Relaxed structures: SnSi4C5

In SnSi4C5, one C atom in 25 (site 3 of 3) was replaced by N or As. All runs used one cell of 50 atoms, in which the atoms and the lattice relaxed.

N substituting for C (site 3 of 3) in SnSi4C5 (I-4m2), 1 in 25, relaxed in r2SCAN (VASP):
{"group": "I-4", "cell": {"a": 7.069, "c": 22.58}, "sites": [["C", "4f", 0, 0.5, 0.1557], ["C", "4f", 0, 0.5, 0.5625], ["C", "8g", 0.0989, 0.7985, 0.6562], ["C", "8g", 0.0995, 0.8002, 0.4371], ["C", "8g", 0.0996, 0.8002, 0.0629], ["C", "8g", 0.0999, 0.7982, 0.8438], ["C", "8g", 0.1019, 0.8005, 0.2501], ["N", "2d", 0, 0.5, 0.75], ["Si", "4e", 0, 0, 0.1084], ["Si", "4e", 0, 0, 0.2973], ["Si", "8g", 0.0992, 0.3, 0.2026], ["Si", "8g", 0.1, 0.3, 0.6079], ["Si", "8g", 0.1004, 0.3004, 0.3917], ["Si", "8g", 0.1015, 0.2973, 0.798], ["Sn", "2b", 0, 0, 0.5], ["Sn", "8g", 0.1002, 0.2998, 0.0001]]}

N substituting for C (site 3 of 3) in SnSi4C5 (I-4m2), 1 in 25, relaxed in PBEsol (VASP):
{"group": "I-4", "cell": {"a": 7.071, "c": 22.553}, "sites": [["C", "4f", 0, 0.5, 0.1557], ["C", "4f", 0, 0.5, 0.5623], ["C", "8g", 0.0988, 0.7985, 0.6561], ["C", "8g", 0.0994, 0.8002, 0.4373], ["C", "8g", 0.0996, 0.8003, 0.0627], ["C", "8g", 0.1, 0.7982, 0.8439], ["C", "8g", 0.1019, 0.8004, 0.2502], ["N", "2d", 0, 0.5, 0.75], ["Si", "4e", 0, 0, 0.1083], ["Si", "4e", 0, 0, 0.2974], ["Si", "8g", 0.0991, 0.3, 0.2025], ["Si", "8g", 0.1, 0.3, 0.6078], ["Si", "8g", 0.1005, 0.3004, 0.3918], ["Si", "8g", 0.1014, 0.2975, 0.798], ["Sn", "2b", 0, 0, 0.5], ["Sn", "8g", 0.1002, 0.2998, 0.0001]]}

As substituting for C (site 3 of 3) in SnSi4C5 (I-4m2), 1 in 25, relaxed in r2SCAN (VASP):
{"group": "I-4", "cell": {"a": 7.145, "c": 22.829}, "sites": [["As", "2d", 0, 0.5, 0.75], ["C", "4f", 0, 0.5, 0.1546], ["C", "4f", 0, 0.5, 0.5624], ["C", "8g", 0.0911, 0.7978, 0.2499], ["C", "8g", 0.1012, 0.7983, 0.0614], ["C", "8g", 0.1015, 0.8049, 0.847], ["C", "8g", 0.1023, 0.8056, 0.6532], ["C", "8g", 0.1023, 0.8, 0.4384], ["Si", "4e", 0, 0, 0.1049], ["Si", "4e", 0, 0, 0.2978], ["Si", "8g", 0.0958, 0.3008, 0.3938], ["Si", "8g", 0.0995, 0.3005, 0.6071], ["Si", "8g", 0.1035, 0.3028, 0.202], ["Si", "8g", 0.1156, 0.2683, 0.8053], ["Sn", "2b", 0, 0, 0.5], ["Sn", "8g", 0.1, 0.3005, 0.9997]]}

As substituting for C (site 3 of 3) in SnSi4C5 (I-4m2), 1 in 25, relaxed in PBEsol (VASP):
{"group": "I-4", "cell": {"a": 7.145, "c": 22.797}, "sites": [["As", "2d", 0, 0.5, 0.75], ["C", "4f", 0, 0.5, 0.1546], ["C", "4f", 0, 0.5, 0.5622], ["C", "8g", 0.0907, 0.7978, 0.25], ["C", "8g", 0.1013, 0.7983, 0.0613], ["C", "8g", 0.1019, 0.805, 0.8472], ["C", "8g", 0.1021, 0.8058, 0.6531], ["C", "8g", 0.1025, 0.8, 0.4386], ["Si", "4e", 0, 0, 0.1048], ["Si", "4e", 0, 0, 0.2978], ["Si", "8g", 0.0956, 0.3008, 0.3939], ["Si", "8g", 0.0994, 0.3005, 0.6071], ["Si", "8g", 0.1038, 0.3029, 0.2019], ["Si", "8g", 0.1161, 0.2673, 0.8056], ["Sn", "2b", 0, 0, 0.5], ["Sn", "8g", 0.0999, 0.3005, 0.9997]]}
